Relaxed structures: TiNi2Si3

In TiNi2Si3, one Ni atom in 16 (5-fold site) was replaced by Cu, Zn or Pd. All runs used one cell of 48 atoms, in which the atoms and the lattice relaxed.

TiNi2Si3 (started in I4/mmm), relaxed in HSE06:
{"group": "C2/m", "cell": {"a": 5.23, "b": 5.229, "c": 11.84, "beta": 102.76}, "sites": [["Ni", "4h", 0, 0.25, 0.5], ["Ni", "4i", 0.101, 0.5, 0.2016], ["Si", "4i", 0.1946, 0.5, 0.3892], ["Si", "8j", 0.1992, 0.2502, 0.8982], ["Ti", "4i", 0.1495, 0, 0.2991]]}

Cu substituting for Ni (5-fold site) in TiNi2Si3 (I4/mmm), 1 in 16, relaxed in r2SCAN:
48
Lattice="-7.4357 -0.0001 0.0005 0.0001 7.4357 -0.0005 1.8597 1.8597 -11.5775" pbc="T T T"
Si -3.718 1.858 -10.399
Si 0 1.859 -10.383
Si -5.577 3.717 -10.399
Si -1.856 3.718 -10.396
Si -3.718 5.579 -10.396
Si -0.001 5.579 -10.38
Si -5.577 7.436 -10.383
Si -1.857 7.435 -10.38
Ni -3.718 3.718 -9.248
Ni 0.002 3.718 -9.24
Ni -3.718 7.438 -9.24
Ni 0.002 7.438 -9.236
Ti -5.576 1.86 -8.12
Ti -1.86 1.86 -8.126
Ti -5.576 5.576 -8.126
Ti -1.859 5.576 -8.126
Si -3.722 3.714 -7.077
Si 0.005 3.714 -7.072
Si -3.722 7.44 -7.072
Si 0.005 7.44 -7.068
Ni -3.72 1.861 -5.785
Ni 0.003 1.86 -5.783
Ni -5.575 3.716 -5.785
Ni -1.86 3.701 -5.804
Ni -3.734 5.576 -5.804
Ni 0.017 5.576 -5.801
Ni -5.575 7.438 -5.783
Ni -1.859 7.453 -5.801
Si -1.859 5.576 -4.588
Si -5.576 1.86 -4.503
Si -1.859 1.86 -4.501
Si -5.576 5.576 -4.501
Ti -3.726 3.71 -3.459
Ti 0.009 3.71 -3.459
Ti -3.725 7.444 -3.459
Ti 0.009 7.444 -3.458
Cu -1.86 5.576 -2.396
Ni -5.576 1.859 -2.334
Ni -1.86 1.86 -2.327
Ni -5.576 5.576 -2.327
Si -3.724 1.86 -1.176
Si 0.006 1.86 -1.178
Si -5.576 3.712 -1.176
Si -1.858 3.702 -1.155
Si -3.734 5.577 -1.155
Si 0.016 5.577 -1.158
Si -5.575 7.442 -1.178
Si -1.858 7.452 -1.158

Cu substituting for Ni (5-fold site) in TiNi2Si3 (I4/mmm), 1 in 16, relaxed in PBEsol (doubtful: it relaxed to a cell whose proportions differ from the given one's by over 8%):
48
Lattice="-7.4093 -0.0001 0.0005 0.0001 7.4093 -0.0005 1.8531 1.8531 -11.5656" pbc="T T T"
Si -3.705 1.851 -10.389
Si 0 1.852 -10.372
Si -5.558 3.704 -10.389
Si -1.85 3.705 -10.387
Si -3.704 5.559 -10.387
Si 0 5.559 -10.369
Si -5.558 7.41 -10.372
Si -1.85 7.409 -10.369
Ni -3.705 3.704 -9.234
Ni 0.002 3.704 -9.226
Ni -3.705 7.411 -9.226
Ni 0.002 7.411 -9.22
Ti -5.556 1.853 -8.113
Ti -1.853 1.853 -8.117
Ti -5.556 5.556 -8.117
Ti -1.853 5.556 -8.116
Si -3.709 3.7 -7.071
Si 0.005 3.7 -7.065
Si -3.709 7.414 -7.065
Si 0.005 7.414 -7.061
Ni -3.707 1.854 -5.779
Ni 0.003 1.854 -5.776
Ni -5.555 3.703 -5.779
Ni -1.853 3.687 -5.799
Ni -3.722 5.556 -5.799
Ni 0.018 5.556 -5.795
Ni -5.555 7.412 -5.776
Ni -1.853 7.427 -5.795
Si -1.853 5.556 -4.584
Si -5.556 1.853 -4.498
Si -1.853 1.854 -4.496
Si -5.556 5.557 -4.496
Ti -3.711 3.698 -3.454
Ti 0.007 3.699 -3.455
Ti -3.711 7.416 -3.455
Ti 0.007 7.416 -3.454
Cu -1.853 5.556 -2.401
Ni -5.557 1.853 -2.338
Ni -1.853 1.853 -2.33
Ni -5.556 5.556 -2.33
Si -3.711 1.853 -1.175
Si 0.006 1.853 -1.177
Si -5.556 3.698 -1.175
Si -1.851 3.691 -1.153
Si -3.719 5.558 -1.153
Si 0.014 5.558 -1.155
Si -5.556 7.416 -1.177
Si -1.852 7.424 -1.155

Cu substituting for Ni (5-fold site) in TiNi2Si3 (I4/mmm), 1 in 16, relaxed in HSE06:
48
Lattice="-7.411 -0.0003 0.0004 0.0003 7.411 -0.0004 1.8535 1.8535 -11.5472" pbc="T T T"
Si -3.706 1.851 -10.373
Si 0 1.852 -10.355
Si -5.559 3.704 -10.373
Si -1.85 3.705 -10.368
Si -3.705 5.561 -10.368
Si -5.558 7.411 -10.355
Si -0.001 5.56 -10.349
Si -1.851 7.41 -10.349
Ni -3.707 3.704 -9.225
Ni 0.003 3.704 -9.215
Ni -3.707 7.414 -9.215
Ni 0.003 7.414 -9.211
Ti -5.557 1.854 -8.094
Ti -1.854 1.854 -8.106
Ti -5.557 5.557 -8.106
Ti -1.854 5.557 -8.106
Si -3.71 3.701 -7.057
Si 0.005 3.701 -7.051
Si -3.71 7.416 -7.051
Si 0.005 7.416 -7.047
Ni -3.71 1.855 -5.769
Ni 0.005 1.854 -5.765
Ni -5.556 3.701 -5.769
Ni -1.854 3.685 -5.792
Ni -3.726 5.557 -5.792
Ni 0.021 5.558 -5.788
Ni -5.557 7.416 -5.765
Ni -1.853 7.432 -5.788
Si -1.853 5.558 -4.592
Si -5.557 1.854 -4.492
Si -1.853 1.854 -4.491
Si -5.557 5.558 -4.491
Ti -3.713 3.697 -3.453
Ti 0.009 3.698 -3.453
Ti -3.713 7.42 -3.453
Ti 0.009 7.42 -3.449
Cu -1.854 5.557 -2.4
Ni -5.557 1.854 -2.327
Ni -1.854 1.854 -2.319
Ni -5.556 5.557 -2.319
Si -3.712 1.854 -1.17
Si 0.007 1.854 -1.175
Si -5.557 3.698 -1.17
Si 0.018 5.559 -1.152
Si -5.556 7.418 -1.175
Si -1.852 7.429 -1.152
Si -1.851 3.688 -1.146
Si -3.723 5.559 -1.146

Zn substituting for Ni (5-fold site) in TiNi2Si3 (I4/mmm), 1 in 16, relaxed in r2SCAN:
48
Lattice="-7.4527 -0.0004 -0.0003 0.0004 7.4527 0.0003 1.8628 1.8628 -11.589" pbc="T T T"
Si -3.727 1.858 -10.408
Si 0 1.861 -10.373
Si -5.594 3.725 -10.408
Si -1.859 3.726 -10.401
Si -3.726 5.593 -10.401
Si -0.001 5.59 -10.366
Si -5.591 7.453 -10.373
Si -1.862 7.452 -10.366
Ni -3.73 3.723 -9.265
Ni 0.003 3.723 -9.245
Ni -3.73 7.455 -9.245
Ni 0.003 7.455 -9.237
Ti -5.588 1.864 -8.124
Ti -1.866 1.864 -8.14
Ti -5.588 5.587 -8.14
Ti -1.865 5.587 -8.135
Si -3.738 3.714 -7.09
Si 0.011 3.714 -7.076
Si -3.738 7.464 -7.076
Si 0.012 7.464 -7.069
Ni -3.737 1.865 -5.783
Ni 0.01 1.865 -5.776
Ni -5.587 3.716 -5.783
Ni -1.867 3.675 -5.836
Ni -3.777 5.585 -5.836
Ni 0.051 5.588 -5.828
Ni -5.588 7.462 -5.776
Ni -1.865 7.503 -5.828
Si -1.865 5.587 -4.731
Si -5.588 1.864 -4.5
Si -1.865 1.865 -4.499
Si -5.587 5.587 -4.499
Ti -3.743 3.709 -3.459
Ti 0.018 3.709 -3.46
Ti -3.743 7.47 -3.46
Ti 0.018 7.47 -3.456
Zn -1.864 5.588 -2.508
Ni -5.588 1.864 -2.328
Ni -1.864 1.866 -2.317
Ni -5.587 5.588 -2.317
Si -3.737 1.863 -1.169
Si 0.011 1.864 -1.174
Si -5.589 3.715 -1.169
Si -5.588 7.463 -1.174
Si -1.865 3.697 -1.128
Si -3.755 5.588 -1.128
Si 0.03 5.589 -1.134
Si -1.863 7.483 -1.134

Zn substituting for Ni (5-fold site) in TiNi2Si3 (I4/mmm), 1 in 16, relaxed in PBEsol (doubtful: it relaxed to a cell whose proportions differ from the given one's by over 8%):
48
Lattice="-7.4243 -0.0003 -0.0005 0.0003 7.4243 0.0005 1.8553 1.8553 -11.5772" pbc="T T T"
Si -3.713 1.85 -10.399
Si 0 1.853 -10.362
Si -5.574 3.711 -10.399
Si -1.852 3.712 -10.392
Si -3.712 5.572 -10.392
Si -0.001 5.569 -10.354
Si -5.571 7.424 -10.362
Si -1.854 7.423 -10.354
Ni -3.716 3.708 -9.252
Ni 0.002 3.708 -9.23
Ni -3.715 7.426 -9.23
Ni 0.002 7.426 -9.22
Ti -5.567 1.857 -8.117
Ti -1.859 1.857 -8.13
Ti -5.567 5.565 -8.13
Ti -1.859 5.565 -8.125
Si -3.726 3.698 -7.085
Si 0.012 3.699 -7.07
Si -3.725 7.436 -7.07
Si 0.013 7.437 -7.061
Ni -3.722 1.859 -5.777
Ni 0.009 1.858 -5.769
Ni -5.565 3.702 -5.777
Ni -1.86 3.659 -5.832
Ni -3.765 5.563 -5.832
Ni 0.053 5.566 -5.823
Ni -5.566 7.433 -5.769
Ni -1.858 7.477 -5.823
Si -1.858 5.566 -4.732
Si -5.567 1.857 -4.494
Si -1.858 1.858 -4.492
Si -5.566 5.566 -4.492
Ti -3.727 3.697 -3.455
Ti 0.015 3.698 -3.455
Ti -3.726 7.439 -3.455
Ti 0.015 7.439 -3.452
Zn -1.857 5.567 -2.518
Ni -5.566 1.858 -2.332
Ni -1.857 1.859 -2.319
Ni -5.565 5.567 -2.319
Si -3.723 1.856 -1.168
Si 0.011 1.856 -1.174
Si -5.568 3.701 -1.168
Si -5.568 7.435 -1.174
Si -1.857 3.688 -1.126
Si -3.736 5.567 -1.126
Si 0.026 5.568 -1.132
Si -1.856 7.45 -1.132

Zn substituting for Ni (5-fold site) in TiNi2Si3 (I4/mmm), 1 in 16, relaxed in HSE06:
48
Lattice="-7.4311 -0.0013 0.0002 0.0013 7.4311 -0.0002 1.8584 1.8584 -11.552" pbc="T T T"
Si -3.716 1.853 -10.375
Si -5.577 3.713 -10.375
Si -1.852 3.716 -10.364
Si -3.714 5.578 -10.364
Si 0.001 1.856 -10.34
Si 0 5.575 -10.327
Si -5.573 7.431 -10.34
Si -1.855 7.43 -10.327
Ni -3.72 3.71 -9.234
Ni 0.006 3.71 -9.213
Ni -3.72 7.436 -9.213
Ni 0.007 7.437 -9.205
Ti -5.571 1.859 -8.084
Ti -1.86 1.859 -8.121
Ti -5.571 5.57 -8.121
Ti -1.859 5.571 -8.122
Si -3.725 3.705 -7.062
Si 0.009 3.707 -7.047
Si -3.722 7.438 -7.047
Si 0.01 7.44 -7.04
Ni -3.738 1.859 -5.761
Ni 0.022 1.86 -5.752
Ni -1.862 3.644 -5.824
Ni -5.57 3.692 -5.761
Ni -3.785 5.568 -5.824
Ni 0.072 5.573 -5.815
Ni -5.569 7.452 -5.752
Ni -1.857 7.502 -5.815
Si -1.859 5.571 -4.766
Si -5.571 1.859 -4.479
Si -1.859 1.86 -4.483
Si -5.57 5.571 -4.483
Ti -3.732 3.698 -3.45
Ti 0.019 3.699 -3.449
Ti -3.731 7.449 -3.449
Ti 0.018 7.448 -3.442
Zn -1.859 5.571 -2.534
Ni -5.57 1.86 -2.317
Ni -1.86 1.862 -2.304
Ni -5.567 5.57 -2.304
Si -3.727 1.857 -1.161
Si 0.013 1.859 -1.17
Si -5.573 3.703 -1.161
Si -5.571 7.443 -1.17
Si -1.859 3.689 -1.12
Si -3.741 5.571 -1.12
Si 0.03 5.573 -1.131
Si -1.857 7.46 -1.131

Pd substituting for Ni (5-fold site) in TiNi2Si3 (I4/mmm), 1 in 16, relaxed in r2SCAN:
48
Lattice="-7.448 -0.0003 0 0.0003 7.448 0 1.8621 1.8621 -11.6414" pbc="T T T"
Si -3.725 1.86 -10.447
Si 0.002 1.867 -10.419
Si -5.588 3.723 -10.447
Si -1.86 3.723 -10.442
Si -3.724 5.588 -10.442
Si 0.002 5.581 -10.413
Si -5.581 7.45 -10.419
Si -1.867 7.449 -10.413
Ni -3.726 3.722 -9.298
Ni 0.002 3.722 -9.281
Ni -3.726 7.45 -9.281
Ni 0.002 7.45 -9.287
Ti -5.584 1.864 -8.154
Ti -1.864 1.864 -8.167
Ti -5.584 5.584 -8.167
Ti -1.864 5.584 -8.165
Si -3.73 3.717 -7.126
Si 0.006 3.718 -7.114
Si -3.73 7.454 -7.114
Si 0.007 7.454 -7.117
Ni -1.864 3.699 -5.856
Ni -3.748 5.584 -5.856
Ni 0.025 5.586 -5.853
Ni -1.862 7.473 -5.853
Ni -3.73 1.864 -5.825
Ni 0.006 1.862 -5.822
Ni -5.584 3.717 -5.825
Ni -5.586 7.454 -5.822
Si -1.862 5.585 -4.656
Si -5.586 1.862 -4.529
Si -1.862 1.862 -4.534
Si -5.585 5.585 -4.534
Ti -3.758 3.69 -3.531
Ti 0.034 3.69 -3.531
Ti -3.758 7.482 -3.531
Ti 0.035 7.482 -3.528
Ni -1.863 1.864 -2.357
Ni -5.584 5.585 -2.357
Pd -1.862 5.585 -2.378
Ni -5.585 1.863 -2.338
Si -3.721 1.861 -1.176
Si -0.003 1.862 -1.179
Si -5.586 3.727 -1.176
Si -5.585 7.445 -1.179
Si -1.863 3.655 -1.111
Si -3.793 5.585 -1.111
Si 0.07 5.584 -1.115
Si -1.863 7.518 -1.115

Pd substituting for Ni (5-fold site) in TiNi2Si3 (I4/mmm), 1 in 16, relaxed in PBEsol (doubtful: it relaxed to a cell whose proportions differ from the given one's by over 8%):
48
Lattice="-7.4207 -0.0001 0.0003 0.0001 7.4207 -0.0003 1.8557 1.8557 -11.6273" pbc="T T T"
Si -3.711 1.853 -10.438
Si 0.002 1.859 -10.406
Si -5.568 3.71 -10.438
Si -1.853 3.71 -10.433
Si -3.71 5.568 -10.433
Si 0.001 5.562 -10.401
Si -5.562 7.422 -10.406
Si -1.858 7.422 -10.401
Ni -3.712 3.708 -9.283
Ni 0.002 3.709 -9.265
Ni -3.712 7.423 -9.265
Ni 0.002 7.423 -9.267
Ti -1.857 1.858 -8.16
Ti -5.563 5.564 -8.16
Ti -1.857 5.563 -8.157
Ti -5.563 1.857 -8.148
Si -3.717 3.704 -7.119
Si 0.007 3.704 -7.107
Si -3.717 7.428 -7.107
Si 0.007 7.428 -7.106
Ni -3.716 1.858 -5.818
Ni 0.006 1.856 -5.814
Ni -5.563 3.705 -5.818
Ni -1.857 3.686 -5.849
Ni -3.735 5.563 -5.849
Ni 0.025 5.565 -5.846
Ni -5.565 7.426 -5.814
Ni -1.855 7.446 -5.846
Si -1.856 5.565 -4.649
Si -5.565 1.856 -4.525
Si -1.855 1.856 -4.528
Si -5.564 5.565 -4.528
Ti -3.742 3.679 -3.518
Ti 0.033 3.679 -3.518
Ti -3.742 7.453 -3.518
Ti 0.033 7.453 -3.516
Ni -1.856 1.857 -2.359
Ni -5.564 5.565 -2.359
Pd -1.855 5.565 -2.381
Ni -5.564 1.856 -2.344
Si -3.709 1.855 -1.177
Si -0.001 1.856 -1.181
Si -5.566 3.712 -1.177
Si -5.565 7.419 -1.181
Si -1.856 3.645 -1.109
Si -3.776 5.565 -1.109
Si 0.067 5.564 -1.113
Si -1.857 7.488 -1.113

Pd substituting for Ni (5-fold site) in TiNi2Si3 (I4/mmm), 1 in 16, relaxed in HSE06:
48
Lattice="-7.4238 -0.0007 -0.0001 0.0007 7.4238 0.0001 1.856 1.856 -11.605" pbc="T T T"
Si -3.713 1.853 -10.417
Si 0.003 1.86 -10.385
Si -5.57 3.71 -10.417
Si -1.853 3.711 -10.41
Si -3.712 5.57 -10.41
Si 0.002 5.563 -10.378
Si -5.563 7.426 -10.385
Si -1.86 7.425 -10.378
Ni -3.715 3.708 -9.271
Ni 0.003 3.709 -9.252
Ni -3.714 7.426 -9.252
Ni 0.003 7.426 -9.257
Ti -5.566 1.857 -8.113
Ti -1.858 1.858 -8.132
Ti -5.566 5.565 -8.132
Ti -1.857 5.566 -8.127
Si -3.718 3.705 -7.102
Si 0.006 3.706 -7.089
Si -3.717 7.429 -7.089
Si 0.007 7.43 -7.089
Ni -3.719 1.858 -5.806
Ni 0.007 1.856 -5.803
Ni -5.565 3.704 -5.806
Ni -1.858 3.687 -5.839
Ni -3.736 5.565 -5.839
Ni 0.025 5.567 -5.836
Ni -5.567 7.43 -5.803
Ni -1.856 7.448 -5.836
Si -1.856 5.567 -4.648
Si -5.567 1.856 -4.518
Si -1.856 1.856 -4.524
Si -5.567 5.567 -4.524
Ti -3.74 3.683 -3.532
Ti 0.029 3.683 -3.531
Ti -3.74 7.452 -3.531
Ti 0.029 7.453 -3.526
Pd -1.856 5.567 -2.371
Ni -5.566 1.857 -2.331
Ni -1.857 1.858 -2.35
Ni -5.565 5.566 -2.35
Si -3.709 1.855 -1.172
Si -0.003 1.857 -1.177
Si -5.568 3.714 -1.172
Si -5.566 7.42 -1.177
Si -1.856 3.643 -1.106
Si -3.78 5.567 -1.106
Si 0.07 5.565 -1.112
Si -1.858 7.493 -1.112
